Relaxed structures: MgPSe3

In a sheet of MgPSe3, one Se atom in 24 was replaced by S, Te or Bi. All runs used one cell of 40 atoms, in which the atoms and the in-plane lattice relaxed.

A sheet of MgPSe3, relaxed in HSE06:
40
Lattice="12.8296 0 0 -6.4148 11.1108 0 0 0 16.4881" pbc="T T F"
Se 1.052 1.882 6.533
Se 7.467 1.882 6.533
Se -2.104 3.704 6.533
Se 4.311 3.704 6.533
Se 1.052 5.525 6.533
Se 7.467 5.525 6.533
Se -2.156 7.437 6.533
Se 4.259 7.437 6.533
Se -5.311 9.259 6.533
Se 1.104 9.259 6.533
Se -2.156 11.081 6.533
Se 4.259 11.081 6.533
P 0 3.704 7.14
P 6.415 3.704 7.14
P -3.207 9.259 7.14
P 3.207 9.259 7.14
Mg 0 0 8.244
Mg 6.415 0 8.244
Mg 3.207 1.852 8.244
Mg 9.622 1.852 8.244
Mg -3.207 5.555 8.244
Mg 3.207 5.555 8.244
Mg 0 7.407 8.244
Mg 6.415 7.407 8.244
P 0 3.704 9.348
P 6.415 3.704 9.348
P -3.207 9.259 9.348
P 3.207 9.259 9.348
Se -1.052 1.882 9.955
Se 5.363 1.882 9.955
Se 2.104 3.704 9.955
Se 8.519 3.704 9.955
Se -1.052 5.525 9.955
Se 5.363 5.525 9.955
Se -4.259 7.437 9.955
Se 2.156 7.437 9.955
Se -1.104 9.259 9.955
Se 5.311 9.259 9.955
Se -4.259 11.081 9.955
Se 2.156 11.081 9.955

A sheet of MgPSe3, relaxed in PBEsol:
40
Lattice="12.7119 0 0 -6.3559 11.0088 0 0 0 16.4881" pbc="T T F"
Se 1.056 1.841 6.521
Se 7.412 1.841 6.521
Se -2.112 3.67 6.521
Se 4.244 3.67 6.521
Se 1.056 5.498 6.521
Se 7.412 5.498 6.521
Se -2.122 7.345 6.521
Se 4.234 7.345 6.521
Se -5.29 9.174 6.521
Se 1.066 9.174 6.521
Se -2.122 11.003 6.521
Se 4.234 11.003 6.521
P 0 3.67 7.133
P 6.356 3.67 7.133
P -3.178 9.174 7.133
P 3.178 9.174 7.133
Mg 0 0 8.244
Mg 6.356 0 8.244
Mg 3.178 1.835 8.244
Mg 9.534 1.835 8.244
Mg -3.178 5.504 8.244
Mg 3.178 5.504 8.244
Mg 0 7.339 8.244
Mg 6.356 7.339 8.244
P 0 3.67 9.355
P 6.356 3.67 9.355
P -3.178 9.174 9.355
P 3.178 9.174 9.355
Se -1.056 1.841 9.967
Se 5.3 1.841 9.967
Se 2.112 3.67 9.967
Se 8.468 3.67 9.967
Se -1.056 5.498 9.967
Se 5.3 5.498 9.967
Se -4.234 7.345 9.967
Se 2.122 7.345 9.967
Se -1.066 9.174 9.967
Se 5.29 9.174 9.967
Se -4.234 11.003 9.967
Se 2.122 11.003 9.967

A sheet of MgPSe3, relaxed in HISS:
40
Lattice="12.8102 0 0 -6.4051 11.0939 0 0 0 16.4881" pbc="T T F"
Se 1.045 1.887 6.545
Se 7.45 1.887 6.545
Se -2.091 3.698 6.545
Se 4.314 3.698 6.545
Se 1.045 5.508 6.545
Se 7.45 5.508 6.545
Se -2.157 7.434 6.545
Se 4.248 7.434 6.545
Se -5.293 9.245 6.545
Se 1.112 9.245 6.545
Se -2.157 11.055 6.545
Se 4.248 11.055 6.545
P 0 3.698 7.149
P 6.405 3.698 7.149
P -3.203 9.245 7.149
P 3.203 9.245 7.149
Mg 0 0 8.244
Mg 6.405 0 8.244
Mg 3.203 1.849 8.244
Mg 9.608 1.849 8.244
Mg -3.203 5.547 8.244
Mg 3.203 5.547 8.244
Mg 0 7.396 8.244
Mg 6.405 7.396 8.244
P 0 3.698 9.339
P 6.405 3.698 9.339
P -3.203 9.245 9.339
P 3.203 9.245 9.339
Se -1.045 1.887 9.943
Se 5.36 1.887 9.943
Se 2.091 3.698 9.943
Se 8.496 3.698 9.943
Se -1.045 5.508 9.943
Se 5.36 5.508 9.943
Se -4.248 7.434 9.943
Se 2.157 7.434 9.943
Se -1.112 9.245 9.943
Se 5.293 9.245 9.943
Se -4.248 11.055 9.943
Se 2.157 11.055 9.943

S substituting for Se in a sheet of MgPSe3, 1 in 24, relaxed in HSE06:
40
Lattice="12.7892 0 0 -6.3946 11.0986 0 0 0 16.4881" pbc="T T F"
Se 1.053 1.875 6.498
Se -2.11 3.7 6.532
Se 4.288 3.7 6.545
Se 1.053 5.524 6.498
Se -2.149 7.426 6.537
Se 4.241 7.422 6.546
Se -5.3 9.237 6.538
Se 1.095 9.26 6.538
Se -2.154 11.075 6.546
Se 4.246 11.071 6.537
Se 7.444 1.879 6.552
Se 7.444 5.52 6.552
P 0.003 3.7 7.102
P -3.198 9.249 7.148
P 3.197 9.249 7.148
P 6.391 3.7 7.158
Mg 0.005 7.403 8.23
Mg -6.39 11.095 8.23
Mg 6.39 0.008 8.263
Mg 3.169 1.866 8.258
Mg 9.605 1.852 8.261
Mg -3.184 5.547 8.261
Mg 3.169 5.533 8.258
Mg 6.39 7.391 8.263
P 0.061 3.7 9.304
P 6.384 3.7 9.365
P -3.194 9.25 9.355
P 3.2 9.248 9.355
S 2.037 3.7 9.793
Se -0.99 1.89 9.948
Se -0.99 5.509 9.948
Se 5.322 1.883 9.968
Se 8.49 3.7 9.975
Se 5.322 5.516 9.968
Se -4.238 7.425 9.968
Se 2.134 7.432 9.962
Se -1.093 9.244 9.962
Se 5.302 9.254 9.962
Se -4.26 11.065 9.962
Se 2.157 11.073 9.968

S substituting for Se in a sheet of MgPSe3, 1 in 24, relaxed in PBEsol:
40
Lattice="12.6724 0 0 -6.3362 10.9975 0 0 0 16.4881" pbc="T T F"
Se 4.214 0.002 6.536
Se 1.06 1.835 6.488
Se 7.391 1.839 6.54
Se 4.222 3.666 6.535
Se 10.555 3.666 6.519
Se 1.06 5.497 6.488
Se 7.391 5.493 6.54
Se -2.118 7.335 6.523
Se 4.214 7.33 6.536
Se 1.057 9.179 6.524
Se 7.394 9.15 6.524
Se 4.219 10.994 6.523
P 0.003 3.666 7.093
P -3.169 9.164 7.139
P 3.167 9.165 7.139
P 6.333 3.666 7.15
Mg 0.004 7.335 8.225
Mg -6.332 10.994 8.225
Mg 6.332 0.008 8.264
Mg 3.14 1.848 8.264
Mg 9.519 1.835 8.262
Mg -3.154 5.496 8.262
Mg 3.14 5.484 8.264
Mg 6.332 7.323 8.264
P 0.06 3.666 9.31
P 6.325 3.666 9.372
P -3.165 9.164 9.361
P 3.171 9.165 9.361
S 2.044 3.666 9.808
Se 8.461 -0.001 9.98
Se -0.992 1.849 9.96
Se 5.26 1.842 9.981
Se 8.439 3.666 9.987
Se -0.992 5.483 9.96
Se 5.26 5.489 9.981
Se -4.211 7.332 9.98
Se 2.097 7.346 9.974
Se -1.055 9.156 9.972
Se 5.281 9.173 9.972
Se -4.24 10.983 9.974

S substituting for Se in a sheet of MgPSe3, 1 in 24, relaxed in r2SCAN:
40
Lattice="12.8062 0 0 -6.4031 11.113 0 0 0 16.4881" pbc="T T F"
Se 1.056 1.875 6.496
Se 7.456 1.879 6.55
Se -2.115 3.704 6.53
Se 4.291 3.704 6.542
Se 1.055 5.534 6.496
Se 7.456 5.53 6.55
Se -2.15 7.433 6.535
Se 4.248 7.43 6.543
Se -5.31 9.249 6.535
Se 1.093 9.272 6.535
Se -2.155 11.092 6.543
Se 4.253 11.089 6.535
P 0.003 3.704 7.096
P -3.202 9.261 7.141
P 3.201 9.261 7.141
P 6.4 3.704 7.151
Mg 0.005 7.412 8.229
Mg -6.398 11.11 8.229
Mg 6.398 0.008 8.263
Mg 3.174 1.868 8.257
Mg 9.618 1.854 8.262
Mg 3.174 5.541 8.257
Mg -3.189 5.554 8.262
Mg 6.398 7.401 8.263
P 0.062 3.704 9.31
P 6.392 3.704 9.371
P -3.199 9.262 9.361
P 3.205 9.26 9.361
S 2.043 3.704 9.796
Se -0.993 1.89 9.951
Se 5.326 1.883 9.97
Se 8.504 3.704 9.977
Se -0.993 5.519 9.951
Se 5.326 5.526 9.97
Se -4.245 7.432 9.971
Se 2.135 7.439 9.964
Se -1.091 9.256 9.965
Se 5.312 9.266 9.965
Se -4.268 11.083 9.964
Se 2.158 11.09 9.971

S substituting for Se in a sheet of MgPSe3, 1 in 24, relaxed in HISS:
40
Lattice="12.7702 0 0 -6.3851 11.0815 0 0 0 16.4881" pbc="T T F"
Se 1.046 1.88 6.51
Se -2.097 3.694 6.544
Se 1.046 5.507 6.51
Se -2.15 7.424 6.549
Se -5.282 9.224 6.549
Se 1.103 9.245 6.549
Se 4.235 11.045 6.549
Se 7.428 1.885 6.563
Se 4.292 3.694 6.556
Se 7.428 5.503 6.563
Se 4.229 7.419 6.557
Se -2.156 11.05 6.557
P 0.003 3.694 7.11
P 6.382 3.694 7.166
P -3.193 9.235 7.156
P 3.192 9.234 7.156
Mg 0.005 7.392 8.23
Mg -6.38 11.078 8.23
Mg 6.38 0.008 8.262
Mg 9.59 1.849 8.262
Mg 3.164 1.864 8.259
Mg -3.18 5.539 8.262
Mg 3.164 5.524 8.259
Mg 6.38 7.38 8.262
P 0.06 3.694 9.296
P -3.19 9.235 9.347
P 3.195 9.234 9.347
P 6.375 3.694 9.356
S 2.025 3.694 9.781
Se -0.983 1.895 9.937
Se -0.983 5.492 9.937
Se 5.319 1.888 9.956
Se 8.467 3.694 9.963
Se 5.319 5.499 9.956
Se -4.227 7.422 9.956
Se 2.137 7.429 9.95
Se -1.102 9.23 9.951
Se 5.283 9.239 9.951
Se -4.248 11.04 9.95
Se 2.158 11.047 9.956

Te substituting for Se in a sheet of MgPSe3, 1 in 24, relaxed in HSE06:
40
Lattice="12.8985 0 0 -6.4492 11.1331 0 0 0 16.4881" pbc="T T F"
Se 7.502 1.887 6.503
Se -2.094 3.711 6.534
Se 4.344 3.711 6.526
Se 7.502 5.535 6.503
Se -2.167 7.456 6.523
Se 4.29 7.461 6.514
Se -5.33 9.297 6.525
Se 1.12 9.258 6.525
Se -2.159 11.094 6.514
Se 4.282 11.099 6.523
Se 1.053 1.895 6.592
Se 1.053 5.527 6.592
P 6.454 3.711 7.116
P -3.222 9.277 7.128
P 3.227 9.278 7.128
P -0.007 3.711 7.205
Mg 3.269 1.832 8.23
Mg 9.654 1.852 8.213
Mg 3.269 5.59 8.23
Mg 9.654 5.57 8.213
Mg 6.458 7.437 8.211
Mg 0.009 11.118 8.211
Mg 12.891 0.008 8.267
Mg -0.007 7.414 8.267
P 6.47 3.711 9.323
P -3.227 9.274 9.334
P 3.222 9.281 9.334
P -0.094 3.711 9.418
Se 5.435 1.879 9.935
Se 8.57 3.711 9.923
Se 5.435 5.543 9.935
Se 2.195 7.446 9.944
Se -4.296 7.459 9.931
Se -1.119 9.283 9.941
Se 5.33 9.272 9.941
Se -4.255 11.11 9.944
Se 2.154 11.097 9.931
Se 11.747 1.869 9.96
Se -1.152 5.553 9.96
Te 2.181 3.711 10.214

Te substituting for Se in a sheet of MgPSe3, 1 in 24, relaxed in PBEsol:
40
Lattice="12.7797 0 0 -6.3898 11.0285 0 0 0 16.4881" pbc="T T F"
Se 7.445 1.845 6.49
Se -2.103 3.676 6.525
Se 4.279 3.676 6.507
Se 7.445 5.507 6.49
Se -2.13 7.363 6.517
Se 4.268 7.371 6.497
Se -5.307 9.215 6.516
Se 1.083 9.166 6.516
Se -2.122 11.009 6.497
Se 4.26 11.017 6.517
Se 1.051 1.852 6.577
Se 1.051 5.5 6.577
P 6.394 3.676 7.108
P -3.191 9.19 7.123
P 3.198 9.19 7.123
P -0.009 3.676 7.199
Mg 3.24 1.815 8.216
Mg 9.563 1.834 8.214
Mg 3.24 5.537 8.216
Mg 9.563 5.519 8.214
Mg 6.398 7.369 8.21
Mg 0.008 11.012 8.21
Mg -0.005 0.008 8.276
Mg -0.005 7.344 8.276
P 6.409 3.676 9.33
P -3.199 9.191 9.344
P 3.191 9.19 9.344
P -0.094 3.676 9.428
Se 5.368 1.837 9.944
Se 8.516 3.676 9.935
Se 5.368 5.515 9.944
Se 8.507 7.368 9.944
Se 2.117 11.013 9.944
Se 2.17 0.013 9.955
Se 11.622 1.829 9.974
Se -1.158 5.524 9.974
Se 2.17 7.339 9.955
Se -1.083 9.202 9.957
Se 5.307 9.179 9.957
Te 2.192 3.676 10.217

Te substituting for Se in a sheet of MgPSe3, 1 in 24, relaxed in r2SCAN:
40
Lattice="12.9162 0 0 -6.4581 11.1491 0 0 0 16.4881" pbc="T T F"
Se 7.513 1.887 6.5
Se -2.1 3.716 6.532
Se 4.347 3.716 6.524
Se 7.513 5.545 6.5
Se -2.168 7.465 6.52
Se 4.297 7.469 6.512
Se -5.34 9.311 6.522
Se 1.118 9.271 6.522
Se -2.161 11.112 6.512
Se 4.29 11.117 6.52
Se 1.056 1.895 6.591
Se 1.056 5.538 6.591
P 6.462 3.716 7.11
P -3.227 9.29 7.121
P 3.231 9.292 7.121
P -0.006 3.716 7.2
Mg 3.273 1.834 8.23
Mg 9.667 1.855 8.212
Mg 3.273 5.599 8.23
Mg 9.667 5.578 8.212
Mg 6.467 7.448 8.21
Mg 0.009 11.134 8.21
Mg 12.909 0.008 8.268
Mg -0.007 7.425 8.268
P 6.479 3.716 9.329
P -3.232 9.287 9.34
P 3.226 9.295 9.34
P -0.096 3.716 9.427
Se 5.443 1.878 9.937
Se 8.585 3.716 9.924
Se 5.443 5.555 9.937
Se -4.304 7.466 9.932
Se 2.197 7.454 9.946
Se -1.118 9.297 9.943
Se 5.34 9.285 9.943
Se -4.261 11.128 9.946
Se 2.154 11.116 9.932
Se 11.76 1.869 9.962
Se -1.156 5.564 9.962
Te 2.187 3.716 10.224

Te substituting for Se in a sheet of MgPSe3, 1 in 24, relaxed in HISS:
40
Lattice="12.8791 0 0 -6.4395 11.1175 0 0 0 16.4881" pbc="T T F"
Se 7.485 1.893 6.514
Se -2.08 3.706 6.545
Se 4.347 3.706 6.538
Se 7.485 5.518 6.514
Se -2.169 7.455 6.534
Se 4.278 7.46 6.526
Se 1.128 9.246 6.536
Se -5.312 9.283 6.536
Se -2.162 11.07 6.526
Se 4.271 11.075 6.534
Se 1.047 1.901 6.605
Se 1.047 5.51 6.605
P 6.444 3.706 7.124
P -3.218 9.264 7.136
P 3.222 9.265 7.136
P -0.007 3.706 7.214
Mg 3.264 1.829 8.231
Mg 9.64 1.85 8.212
Mg 3.264 5.583 8.231
Mg 9.64 5.562 8.212
Mg 6.449 7.427 8.212
Mg 0.009 11.103 8.212
Mg 12.872 0.008 8.267
Mg -0.007 7.404 8.267
P 6.46 3.706 9.314
P -3.222 9.261 9.325
P 3.218 9.269 9.325
P -0.094 3.706 9.409
Se 5.433 1.885 9.924
Se 11.733 1.876 9.948
Se 8.547 3.706 9.91
Se -1.146 5.536 9.948
Se 5.433 5.527 9.924
Se 2.195 7.447 9.932
Se -4.283 7.456 9.919
Se -1.127 9.269 9.929
Se 5.312 9.26 9.929
Se -4.245 11.083 9.932
Se 2.157 11.073 9.919
Te 2.167 3.706 10.206

Bi substituting for Se in a sheet of MgPSe3, 1 in 24, spin-polarized, relaxed in HSE06:
40
Lattice="12.9327 0 0 -6.4663 11.0887 0 0 0 16.4881" pbc="T T F"
Se 4.411 3.696 6.433
Se 7.552 1.869 6.498
Se 7.552 5.523 6.498
Se -2.184 7.433 6.526
Se 4.304 7.423 6.485
Se 1.121 9.199 6.515
Se -5.345 9.282 6.515
Se 4.283 11.048 6.526
Se -2.162 11.058 6.485
Se 1.031 1.895 6.617
Se -2.101 3.696 6.572
Se 1.031 5.497 6.617
P 6.501 3.696 7.089
P 3.229 9.225 7.119
P -3.238 9.257 7.119
P -0.026 3.696 7.287
Mg 3.292 1.88 8.14
Mg 3.292 5.513 8.14
Mg 9.687 1.839 8.233
Mg 9.687 5.553 8.233
Mg 6.476 7.42 8.18
Mg 0.009 11.061 8.18
Mg 12.904 0.022 8.276
Mg -0.029 7.37 8.276
P 6.486 3.696 9.299
P 3.224 9.207 9.327
P -3.242 9.274 9.327
P -0.075 3.696 9.508
Se 2.187 0.034 9.92
Se 5.436 1.87 9.9
Se 8.574 3.696 9.934
Se 5.436 5.523 9.9
Se 2.187 7.359 9.92
Se -4.327 7.468 9.929
Se 5.331 9.207 9.935
Se -1.136 9.274 9.935
Se 2.14 11.013 9.929
Se 11.754 1.845 9.982
Se -1.179 5.548 9.982
Bi 2.321 3.696 10.474

Bi substituting for Se in a sheet of MgPSe3, 1 in 24, spin-polarized, relaxed in PBEsol:
40
Lattice="12.8072 0 0 -6.4036 10.9759 0 0 0 16.4881" pbc="T T F"
Se 4.351 3.659 6.403
Se 7.497 1.824 6.493
Se 7.497 5.493 6.493
Se -2.147 7.333 6.523
Se 4.28 7.328 6.468
Se 1.083 9.099 6.51
Se -5.32 9.195 6.51
Se -2.123 10.965 6.468
Se 4.257 10.96 6.523
Se 1.015 1.849 6.583
Se -2.117 3.659 6.569
Se 1.015 5.469 6.583
P 6.441 3.659 7.084
P 3.198 9.13 7.119
P -3.205 9.163 7.119
P -0.031 3.659 7.278
Mg 3.247 1.862 8.113
Mg 3.247 5.455 8.113
Mg 9.594 1.818 8.243
Mg 9.594 5.499 8.243
Mg 6.408 7.346 8.181
Mg 0.004 10.947 8.181
Mg 12.78 0.024 8.284
Mg -0.027 7.294 8.284
P 6.422 3.659 9.31
P 3.191 9.104 9.343
P -3.213 9.189 9.343
P -0.049 3.659 9.517
Se 2.159 0.088 9.932
Se 5.355 1.831 9.911
Se 5.355 5.486 9.911
Se 2.159 7.229 9.932
Se 8.502 7.375 9.947
Se 2.098 10.919 9.947
Se 11.638 1.806 10
Se 8.515 3.659 9.957
Se -1.169 5.511 10
Se 5.305 9.106 9.954
Se -1.098 9.188 9.954
Bi 2.363 3.659 10.439

Bi substituting for Se in a sheet of MgPSe3, 1 in 24, spin-polarized, relaxed in r2SCAN:
40
Lattice="12.9441 0 0 -6.4721 11.1029 0 0 0 16.4881" pbc="T T F"
Se 4.407 3.701 6.437
Se 7.559 1.869 6.495
Se 7.559 5.533 6.495
Se -2.183 7.439 6.522
Se 4.309 7.43 6.483
Se 1.118 9.212 6.512
Se -5.354 9.292 6.512
Se -2.163 11.075 6.483
Se 4.289 11.066 6.522
Se 1.035 1.894 6.614
Se -2.108 3.701 6.568
Se 1.035 5.508 6.614
P 6.505 3.701 7.084
P 3.232 9.238 7.113
P -3.241 9.267 7.113
P -0.025 3.701 7.28
Mg 3.293 1.878 8.143
Mg 3.293 5.524 8.143
Mg 9.696 1.841 8.231
Mg 9.696 5.561 8.231
Mg 6.48 7.429 8.18
Mg 0.008 11.076 8.18
Mg 12.917 0.022 8.274
Mg -0.027 7.38 8.274
P 6.494 3.701 9.306
P 3.227 9.221 9.334
P -3.245 9.284 9.334
P -0.075 3.701 9.515
Se 2.186 0.035 9.923
Se 5.44 1.869 9.904
Se 8.587 3.701 9.937
Se 5.44 5.533 9.904
Se 2.186 7.366 9.923
Se -4.333 7.472 9.931
Se 5.339 9.22 9.937
Se -1.133 9.285 9.937
Se 2.139 11.032 9.931
Se 11.765 1.842 9.982
Se -1.179 5.56 9.982
Bi 2.325 3.701 10.48

Bi substituting for Se in a sheet of MgPSe3, 1 in 24, spin-polarized, relaxed in HISS:
40
Lattice="12.9149 0 0 -6.4574 11.0746 0 0 0 16.4881" pbc="T T F"
Se 4.413 3.692 6.448
Se 7.536 1.876 6.507
Se 7.536 5.507 6.507
Se -2.185 7.432 6.536
Se 4.293 7.422 6.497
Se 1.13 9.188 6.526
Se -5.327 9.27 6.526
Se -2.164 11.036 6.497
Se 4.273 11.025 6.536
Se 1.027 1.901 6.635
Se -2.087 3.692 6.581
Se 1.027 5.482 6.635
P 6.491 3.692 7.097
P -3.233 9.245 7.126
P 3.225 9.213 7.126
P -0.025 3.692 7.295
Mg 3.291 1.876 8.145
Mg 3.291 5.507 8.145
Mg 9.673 1.838 8.23
Mg 9.673 5.545 8.23
Mg 6.469 7.409 8.18
Mg 0.011 11.048 8.18
Mg 12.886 0.021 8.278
Mg -0.029 7.362 8.278
P 6.477 3.692 9.291
P 3.22 9.198 9.317
P -3.237 9.26 9.317
P -0.084 3.692 9.497
Se 2.188 0.018 9.909
Se 5.437 1.874 9.888
Se 8.552 3.692 9.92
Se 5.437 5.509 9.888
Se 2.188 7.365 9.909
Se -4.313 7.465 9.916
Se 5.313 9.195 9.923
Se -1.144 9.262 9.923
Se 2.144 10.993 9.916
Se 11.738 1.851 9.969
Se -1.177 5.532 9.969
Bi 2.297 3.692 10.47
